Relaxed structures: LiAlO2

Films of LiAlO2 with (110) faces were cut to different thicknesses. Each has the bulk's composition, and bare surfaces. The in-plane lattice was held at the bulk's, and all atoms relaxed.

The (110) surface of LiAlO2 (I41/amd), 5.5 Å film, relaxed in HSE06 (VASP):
16
Lattice="4.9716 -0.0058 0 -1.9657 4.5665 0 0 0 17.1126" pbc="T T F"
Li 2.486 -0.003 6.446
O 0.472 1.416 6.488
O 2.534 3.144 6.488
Al -0.983 2.283 6.894
Li 0 0 7.58
Al 1.503 2.28 7.762
O 3.077 1.131 7.903
O -0.071 3.43 7.903
O 0.912 1.147 9.209
O 2.094 3.414 9.209
Al 2.486 -0.003 9.351
Li -0.983 2.283 9.533
Al 0 0 10.218
O 3.517 0.861 10.625
O -0.511 3.699 10.625
Li 1.503 2.28 10.667

The (110) surface of LiAlO2 (I41/amd), 5.5 Å film, relaxed in PBEsol (Quantum ESPRESSO):
16
Lattice="4.9865 -0.001 0 -1.9671 4.5821 0 0 0 17.1126" pbc="T T F"
Li 2.493 -0.001 6.436
O 0.481 1.415 6.476
O 2.538 3.166 6.476
Al -0.984 2.291 6.88
Li 0 0 7.582
Al 1.51 2.291 7.758
O 3.089 1.134 7.9
O -0.07 3.447 7.9
O 0.914 1.156 9.213
O 2.106 3.425 9.213
Al 2.493 -0.001 9.355
Li -0.984 2.291 9.53
Al 0 0 10.232
O 3.522 0.875 10.637
O -0.503 3.706 10.637
Li 1.51 2.291 10.677

The (110) surface of LiAlO2 (I41/amd), 5.5 Å film, relaxed in r2SCAN (VASP):
16
Lattice="4.9615 0.0004 0 -1.956 4.5597 0 0 0 17.1126" pbc="T T F"
Li 2.481 0 6.435
O 0.479 1.411 6.485
O 2.526 3.149 6.485
Al -0.978 2.28 6.888
Li 0 0 7.581
Al 1.503 2.28 7.765
O 3.077 1.134 7.905
O -0.071 3.426 7.905
O 0.907 1.146 9.207
O 2.099 3.414 9.207
Al 2.481 0 9.347
Li -0.978 2.28 9.532
Al 0 0 10.225
O 3.504 0.869 10.628
O -0.499 3.691 10.628
Li 1.503 2.28 10.678

The (110) surface of LiAlO2 (I41/amd), 6.9 Å film, relaxed in HSE06 (VASP):
20
Lattice="4.9716 -0.0058 0 -1.9657 4.5665 0 0 0 18.4835" pbc="T T F"
Li 2.486 -0.003 6.435
O 0.48 1.396 6.499
O 2.526 3.165 6.499
Al -0.983 2.283 6.815
Li 0 0 7.751
Al 1.503 2.28 7.802
O 3.071 1.159 7.882
O -0.065 3.401 7.882
Al 2.486 -0.003 9.242
O 0.898 1.044 9.242
Li -0.983 2.283 9.242
O 2.108 3.517 9.242
O 3.323 0.994 10.601
O -0.317 3.567 10.601
Al 0 0 10.681
Li 1.503 2.28 10.732
Al -0.983 2.283 11.669
Li 2.486 -0.003 12.048
O 0.409 1.288 11.984
O 2.597 3.272 11.984

The (110) surface of LiAlO2 (I41/amd), 6.9 Å film, relaxed in PBEsol (Quantum ESPRESSO):
20
Lattice="4.9865 -0.001 0 -1.9671 4.5821 0 0 0 18.4835" pbc="T T F"
Li 2.493 -0.001 6.418
O 0.49 1.395 6.485
O 2.529 3.186 6.485
Al -0.984 2.291 6.797
Li 0 0 7.743
Al 1.51 2.291 7.799
O 3.085 1.163 7.876
O -0.066 3.418 7.876
Al 2.493 -0.001 9.242
O 0.897 1.051 9.242
Li -0.984 2.291 9.242
O 2.122 3.53 9.242
O 3.329 1.002 10.608
O -0.31 3.579 10.608
Al 0 0 10.685
Li 1.51 2.291 10.74
Al -0.984 2.291 11.686
O 0.421 1.29 11.999
O 2.599 3.291 11.999
Li 2.493 -0.001 12.066

The (110) surface of LiAlO2 (I41/amd), 6.9 Å film, relaxed in r2SCAN (VASP):
20
Lattice="4.9615 0.0004 0 -1.956 4.5597 0 0 0 18.4835" pbc="T T F"
Li 2.481 0 6.411
O 0.488 1.39 6.499
O 2.517 3.17 6.499
Al -0.978 2.28 6.812
Li 0 0 7.746
Al 1.503 2.28 7.807
O 3.071 1.161 7.883
O -0.066 3.399 7.883
Al 2.481 0 9.242
O 0.891 1.048 9.242
Li -0.978 2.28 9.242
O 2.114 3.512 9.242
O 3.315 1.001 10.6
O -0.31 3.559 10.6
Al 0 0 10.677
Li 1.503 2.28 10.737
Al -0.978 2.28 11.672
O 0.418 1.283 11.985
O 2.588 3.277 11.985
Li 2.481 0 12.072

The (110) surface of LiAlO2 (I41/amd), 8.2 Å film, relaxed in HSE06 (VASP):
24
Lattice="4.9716 -0.0058 0 -1.9657 4.5665 0 0 0 19.8544" pbc="T T F"
Li 2.486 -0.003 6.447
O 0.473 1.397 6.493
O 2.533 3.163 6.493
Al -0.983 2.283 6.849
Li 0 0 7.714
Al 1.503 2.28 7.765
O 3.062 1.16 7.896
O -0.056 3.4 7.896
O 0.904 1.037 9.226
O 2.102 3.524 9.226
Al 2.486 -0.003 9.296
Li -0.983 2.283 9.356
Li 1.503 2.28 10.499
Al 0 0 10.559
O 3.389 1.034 10.629
O -0.384 3.527 10.629
O 0.576 1.163 11.958
O 2.43 3.397 11.958
Li 2.486 -0.003 12.14
Al -0.983 2.283 12.089
Al 1.503 2.28 13.005
Li 0 0 13.407
O 2.959 1.395 13.361
O 0.047 3.166 13.361

The (110) surface of LiAlO2 (I41/amd), 8.2 Å film, relaxed in PBEsol (Quantum ESPRESSO):
24
Lattice="4.9865 -0.001 0 -1.9671 4.5821 0 0 0 19.8544" pbc="T T F"
Li 2.493 -0.001 6.429
O 0.483 1.396 6.477
O 2.536 3.185 6.477
Al -0.984 2.291 6.829
Li 0 0 7.711
Al 1.51 2.291 7.76
O 3.076 1.163 7.888
O -0.057 3.418 7.888
O 0.903 1.046 9.224
O 2.116 3.535 9.224
Al 2.493 -0.001 9.294
Li -0.984 2.291 9.347
Li 1.51 2.291 10.507
Al 0 0 10.56
O 3.397 1.045 10.631
O -0.377 3.536 10.631
O 0.583 1.164 11.967
O 2.437 3.417 11.967
Li 2.493 -0.001 12.144
Al -0.984 2.291 12.095
Al 1.51 2.291 13.025
Li 0 0 13.425
O 2.976 1.395 13.377
O 0.043 3.186 13.377

The (110) surface of LiAlO2 (I41/amd), 8.2 Å film, relaxed in r2SCAN (VASP):
24
Lattice="4.9615 0.0004 0 -1.956 4.5597 0 0 0 19.8544" pbc="T T F"
Li 2.481 0 6.428
O 0.481 1.391 6.492
O 2.524 3.169 6.492
Al -0.978 2.28 6.843
Li 0 0 7.716
Al 1.503 2.28 7.771
O 3.063 1.162 7.897
O -0.058 3.398 7.897
O 0.898 1.041 9.226
O 2.108 3.519 9.226
Al 2.481 0 9.293
Li -0.978 2.28 9.347
Li 1.503 2.28 10.508
Al 0 0 10.562
O 3.378 1.041 10.628
O -0.373 3.519 10.628
O 0.583 1.162 11.957
O 2.423 3.398 11.957
Li 2.481 0 12.138
Al -0.978 2.28 12.083
Al 1.503 2.28 13.011
Li 0 0 13.427
O 2.962 1.391 13.362
O 0.043 3.169 13.362

The (110) surface of LiAlO2 (I41/amd), 9.6 Å film, relaxed in HSE06 (VASP):
28
Lattice="4.9716 -0.0058 0 -1.9657 4.5665 0 0 0 21.2252" pbc="T T F"
Li 2.486 -0.003 6.436
O 0.477 1.396 6.5
O 2.529 3.165 6.5
Al -0.983 2.283 6.837
Li 0 0 7.733
Al 1.503 2.28 7.786
O 3.067 1.159 7.888
O -0.061 3.401 7.888
O 0.912 1.039 9.238
O 2.094 3.522 9.238
Al 2.486 -0.003 9.259
Li -0.983 2.283 9.321
Al 0 0 10.613
O 3.401 1.029 10.613
Li 1.503 2.28 10.613
O -0.396 3.532 10.613
Li 2.486 -0.003 11.904
O 0.595 1.248 11.987
Al -0.983 2.283 11.966
O 2.411 3.313 11.987
O 3.15 1.285 13.337
O -0.144 3.276 13.337
Al 1.503 2.28 13.439
Li 0 0 13.493
Al 2.486 -0.003 14.388
O 1.095 0.989 14.725
O 1.911 3.572 14.725
Li -0.983 2.283 14.789

The (110) surface of LiAlO2 (I41/amd), 9.6 Å film, relaxed in PBEsol (Quantum ESPRESSO):
28
Lattice="4.9865 -0.001 0 -1.9671 4.5821 0 0 0 21.2252" pbc="T T F"
Li 2.493 -0.001 6.418
O 0.487 1.395 6.481
O 2.533 3.186 6.481
Al -0.984 2.291 6.814
Li 0 0 7.724
Al 1.51 2.291 7.776
O 3.081 1.163 7.877
O -0.062 3.418 7.877
O 0.911 1.047 9.233
O 2.108 3.534 9.233
Al 2.493 -0.001 9.256
Li -0.984 2.291 9.314
Al 0 0 10.613
O 3.407 1.04 10.613
Li 1.51 2.291 10.613
O -0.388 3.541 10.613
Li 2.493 -0.001 11.912
O 0.603 1.25 11.992
Al -0.984 2.291 11.969
O 2.417 3.331 11.992
O 3.166 1.291 13.348
O -0.146 3.29 13.348
Al 1.51 2.291 13.449
Li 0 0 13.502
Al 2.493 -0.001 14.411
O 1.09 0.997 14.745
O 1.929 3.584 14.745
Li -0.984 2.291 14.807

The (110) surface of LiAlO2 (I41/amd), 9.6 Å film, relaxed in r2SCAN (VASP):
28
Lattice="4.9615 0.0004 0 -1.956 4.5597 0 0 0 21.2252" pbc="T T F"
Li 2.481 0 6.418
O 0.485 1.389 6.499
O 2.521 3.171 6.499
Al -0.978 2.28 6.832
Li 0 0 7.738
Al 1.503 2.28 7.79
O 3.068 1.161 7.89
O -0.062 3.399 7.89
O 0.905 1.043 9.238
O 2.1 3.517 9.238
Al 2.481 0 9.259
Li -0.978 2.28 9.318
Al 0 0 10.613
O 3.39 1.036 10.613
Li 1.503 2.28 10.613
O -0.385 3.524 10.613
Li 2.481 0 11.908
O 0.601 1.243 11.987
Al -0.978 2.28 11.967
O 2.404 3.317 11.987
O 3.148 1.283 13.336
O -0.143 3.277 13.336
Al 1.503 2.28 13.435
Li 0 0 13.487
Al 2.481 0 14.393
O 1.086 0.993 14.726
O 1.92 3.567 14.726
Li -0.978 2.28 14.807
